Relaxed structures: UAu2Sn

In UAu2Sn, one Sn atom in 8 was replaced by Al, Ga or As. All runs used one cell of 32 atoms, in which the atoms and the lattice relaxed.

UAu2Sn (R-3m), spin-polarized, relaxed in PBEsol:
{"group": "R-3m", "cell": {"a": 4.915, "c": 12.002}, "sites": [["Au", "6c", 0, 0, 0.2511], ["Sn", "3b", 0, 0, 0.5], ["U", "3a", 0, 0, 0]]}

UAu2Sn (R-3m), spin-polarized, relaxed in r2SCAN:
{"group": "R-3m", "cell": {"a": 5.025, "c": 12.205}, "sites": [["Au", "6c", 0, 0, 0.2522], ["Sn", "3b", 0, 0, 0.5], ["U", "3a", 0, 0, 0]]}

Al substituting for Sn in UAu2Sn (R-3m), 1 in 8, spin-polarized, relaxed in PBEsol:
{"group": "R-3m", "cell": {"a": 9.799, "c": 23.951}, "sites": [["Al", "3b", 0, 0, 0.5], ["Au", "6c", 0, 0, 0.1259], ["Au", "6c", 0, 0, 0.3821], ["Au", "18h", 0.0047, 0.5023, 0.3762], ["Au", "18h", 0.0194, 0.5097, 0.127], ["Sn", "3a", 0, 0, 0], ["Sn", "9d", 0, 0.5, 0.5], ["Sn", "9e", 0, 0.5, 0], ["U", "6c", 0, 0, 0.2497], ["U", "18h", 0.0047, 0.5023, 0.7486]]}

Ga substituting for Sn in UAu2Sn (R-3m), 1 in 8, spin-polarized, relaxed in PBEsol:
{"group": "R-3m", "cell": {"a": 9.798, "c": 23.948}, "sites": [["Au", "6c", 0, 0, 0.1252], ["Au", "6c", 0, 0, 0.3793], ["Au", "18h", 0.002, 0.501, 0.3757], ["Au", "18h", 0.0105, 0.5053, 0.1258], ["Ga", "3b", 0, 0, 0.5], ["Sn", "3a", 0, 0, 0], ["Sn", "9d", 0, 0.5, 0.5], ["Sn", "9e", 0, 0.5, 0], ["U", "6c", 0, 0, 0.2499], ["U", "18h", 0.0012, 0.5006, 0.7497]]}

As substituting for Sn in UAu2Sn (R-3m), 1 in 8, spin-polarized, relaxed in PBEsol:
32
Lattice="-0.016 6.9229 -6.9234 6.9234 6.9229 0.016 6.9243 -0.0169 -6.9243" pbc="T T T"
U 10.361 10.363 -13.784
Au 8.61 8.609 -12.121
Au 12.103 12.1 -12.111
Sn 6.906 6.909 -10.385
U 10.375 6.957 -10.384
U 6.963 10.377 -10.382
As 10.368 10.37 -10.376
U 13.776 10.363 -10.369
U 10.361 13.768 -10.369
Au 8.652 5.152 -8.66
Au 5.145 8.658 -8.667
Au 5.209 5.208 -8.642
Au 8.638 8.635 -8.646
Au 12.113 8.609 -8.618
Au 8.602 12.12 -8.61
U 10.373 10.377 -6.971
Sn 6.914 3.445 -6.922
Sn 3.445 6.917 -6.922
U 6.913 6.922 -6.921
Sn 10.376 6.909 -6.914
U 13.836 6.907 -6.905
Sn 6.906 10.376 -6.914
Au 5.169 1.746 -5.177
Au 1.738 5.176 -5.184
Au 5.162 5.161 -5.171
Au 8.634 5.208 -5.218
Au 5.203 8.641 -5.211
Au 8.659 8.658 -5.154
Sn 3.451 3.458 -3.46
Sn 6.913 6.917 -3.453
Au 1.747 1.745 -1.755
Au 5.176 5.176 -1.746
